Relaxed structures: Fe5CoSe6

A uniaxial stress strained Fe5CoSe6 along [11-20]. Positive strain is tensile. The atoms and the rest of the lattice relaxed, so that the only stress is the imposed one.

Fe5CoSe6 (P-3m1), -0.75% uniaxial strain along [11-20], spin-polarized, relaxed in PBE (VASP):
{"group": "C2/m", "cell": {"a": 6.609, "b": 3.775, "c": 15.172, "beta": 90.06}, "sites": [["Co", "2c", 0, 0, 0.5], ["Fe", "2a", 0, 0, 0], ["Fe", "4i", 0.0001, 0, 0.3296], ["Fe", "4i", 0.0001, 0, 0.1678], ["Se", "4i", 0.1668, 0.5, 0.58], ["Se", "4i", 0.167, 0.5, 0.9193], ["Se", "4i", 0.1676, 0.5, 0.2506]]}

Fe5CoSe6 (P-3m1), +0.75% uniaxial strain along [11-20], spin-polarized, relaxed in PBE (VASP):
{"group": "C2/m", "cell": {"a": 6.568, "b": 3.832, "c": 15.126, "beta": 90.05}, "sites": [["Co", "2c", 0, 0, 0.5], ["Fe", "2a", 0, 0, 0], ["Fe", "4i", 0, 0, 0.3296], ["Fe", "4i", 0.0001, 0, 0.1678], ["Se", "4i", 0.1659, 0.5, 0.7492], ["Se", "4i", 0.1664, 0.5, 0.0803], ["Se", "4i", 0.1665, 0.5, 0.4201]]}

Fe5CoSe6 (P-3m1), +1.5% uniaxial strain along [11-20], spin-polarized, relaxed in PBE (VASP):
{"group": "C2/m", "cell": {"a": 6.547, "b": 3.861, "c": 15.108, "beta": 90.08}, "sites": [["Co", "2c", 0, 0, 0.5], ["Fe", "2a", 0, 0, 0], ["Fe", "4i", 0.0001, 0, 0.3297], ["Fe", "4i", 0.0002, 0, 0.1678], ["Se", "4i", 0.1651, 0.5, 0.7492], ["Se", "4i", 0.166, 0.5, 0.0803], ["Se", "4i", 0.1664, 0.5, 0.4201]]}

Fe5CoSe6 (P-3m1), +1.5% uniaxial strain along [11-20], other dimensions held, spin-polarized, relaxed in PBE (VASP):
{"group": "C2/m", "cell": {"a": 6.588, "b": 3.861, "c": 15.147, "beta": 90.0}, "sites": [["Co", "2c", 0, 0, 0.5], ["Fe", "2a", 0, 0, 0], ["Fe", "4i", 0, 0, 0.6704], ["Fe", "4i", 0.0001, 0, 0.8321], ["Se", "4i", 0.1656, 0.5, 0.2507], ["Se", "4i", 0.1663, 0.5, 0.9202], ["Se", "4i", 0.1666, 0.5, 0.5795]]}
